Relaxed structures: ScInAl2N4

In ScInAl2N4, one N atom in 16 (next to 3 Al and 1 In) was replaced by C, O or Ge. All runs used one cell of 32 atoms, in which the atoms and the lattice relaxed.

ScInAl2N4 (Pm), relaxed in PBE (Quantum ESPRESSO):
{"group": "Pm", "cell": {"a": 5.439, "b": 3.322, "c": 5.706, "beta": 90.05}, "sites": [["Al", "1a", 0.9957, 0, 0.6697], ["Al", "1b", 0.9952, 0.5, 0.1651], ["In", "1a", 0.4939, 0, 0.3333], ["N", "1a", 0.0913, 0, 0.3335], ["N", "1a", 0.6479, 0, 0.6747], ["N", "1b", 0.1034, 0.5, 0.8338], ["N", "1b", 0.6491, 0.5, 0.1589], ["Sc", "1b", 0.5036, 0.5, 0.831]]}

C substituting for N (next to 3 Al and 1 In) in ScInAl2N4 (Pm), 1 in 16, spin-polarized, relaxed in PBE (Quantum ESPRESSO):
32
Lattice="-5.3991 0 -5.744 5.4156 0 -5.7596 5.4074 -6.6931 -0.0078" pbc="T T T"
N 3.52 -5.007 -10.607
In 2.682 -3.351 -9.588
C 0.47 0 -9.582
Al 5.393 -3.356 -7.671
Al -0.014 -3.337 -7.663
N 3.499 -3.349 -7.633
N -1.915 0 -7.604
Al -0.007 0 -7.593
N 3.51 0 -7.618
N 0.564 -4.995 -6.742
Sc 2.731 -5.015 -6.728
N 5.967 -5.009 -6.679
Sc 8.136 -5.015 -6.741
Sc -2.677 -1.678 -6.72
N 0.559 -1.685 -6.671
Sc 2.729 -1.678 -6.733
N 3.512 -1.686 -4.855
Al 0 -4.968 -4.835
N 3.508 -5.01 -4.842
Al 5.4 -5.023 -4.794
N -1.9 -1.684 -4.834
Al -0.007 -1.67 -4.786
Al 5.407 -1.725 -4.843
N 5.899 -3.375 -3.843
N 0.491 -3.318 -3.835
In 2.674 -3.342 -3.836
In -2.675 0 -3.833
N 0.505 0 -3.829
In 2.716 0 -3.843
N 3.491 -3.344 -1.881
Al -0.004 0 -1.9
N 0.556 -1.698 -0.99

O substituting for N (next to 3 Al and 1 In) in ScInAl2N4 (Pm), 1 in 16, relaxed in PBE (Quantum ESPRESSO):
32
Lattice="-5.514 0 -5.6899 5.5081 0 -5.6843 5.5111 -6.6267 0.0028" pbc="T T T"
N 3.545 -4.944 -10.481
In 2.704 -3.279 -9.47
O 0.267 0 -9.5
Al -0.035 -3.305 -7.565
Al 5.476 -3.322 -7.563
N 3.581 -3.32 -7.529
N -1.948 0 -7.533
Al -0.062 0 -7.53
N 3.647 0 -7.493
Sc 8.276 -4.976 -6.674
Sc 2.765 -1.65 -6.677
N 0.57 -1.643 -6.653
N 0.581 -4.959 -6.615
Sc 2.773 -4.971 -6.625
N 6.081 -4.984 -6.65
Sc -2.738 -1.656 -6.628
N 3.635 -4.964 -4.791
Al -0.084 -4.923 -4.778
N -1.876 -1.663 -4.794
N 3.548 -1.683 -4.793
Al 5.427 -1.704 -4.775
Al 5.511 -4.972 -4.744
Al -0.001 -1.655 -4.747
N 0.503 -3.325 -3.789
In 2.707 -3.348 -3.783
N 6.014 -3.301 -3.787
In -2.724 0 -3.772
N 0.535 0 -3.783
In 2.734 0 -3.799
Al 0.014 0 -1.863
N 3.584 -3.307 -1.842
N 0.584 -1.668 -0.928

Ge substituting for N (next to 3 Al and 1 In) in ScInAl2N4 (Pm), 1 in 16, spin-polarized, relaxed in PBE (Quantum ESPRESSO):
32
Lattice="-5.5262 0 -5.7822 5.5183 0 -5.7748 5.5223 -6.7822 0.0037" pbc="T T T"
N 3.462 -4.987 -10.695
Ge 0.559 0 -9.716
In 2.67 -3.32 -9.63
Al -0.073 -3.351 -7.737
N 3.54 -3.407 -7.672
Al 5.449 -3.432 -7.733
N -2.043 0 -7.592
N 3.7 0 -7.55
Al -0.16 0 -7.32
Sc 8.267 -5.095 -6.818
N 0.563 -4.967 -6.799
Sc 2.745 -1.687 -6.822
Sc 2.749 -5.055 -6.702
N 6.065 -5.089 -6.679
Sc -2.773 -1.727 -6.706
N 0.543 -1.694 -6.683
Al -0.163 -4.755 -4.987
Al 5.359 -2.028 -4.983
N 3.692 -5.044 -4.875
N 3.466 -1.795 -4.917
N -1.831 -1.738 -4.879
Al 5.564 -5.109 -4.762
Al 0.041 -1.673 -4.765
In 2.674 -3.462 -3.852
In 2.862 0 -3.884
N 6.012 -3.474 -3.846
N 0.489 -3.309 -3.85
In -2.467 0 -3.818
N 0.58 0 -3.82
N 3.544 -3.375 -1.893
Al 0.048 0 -1.864
N 0.567 -1.815 -1.02
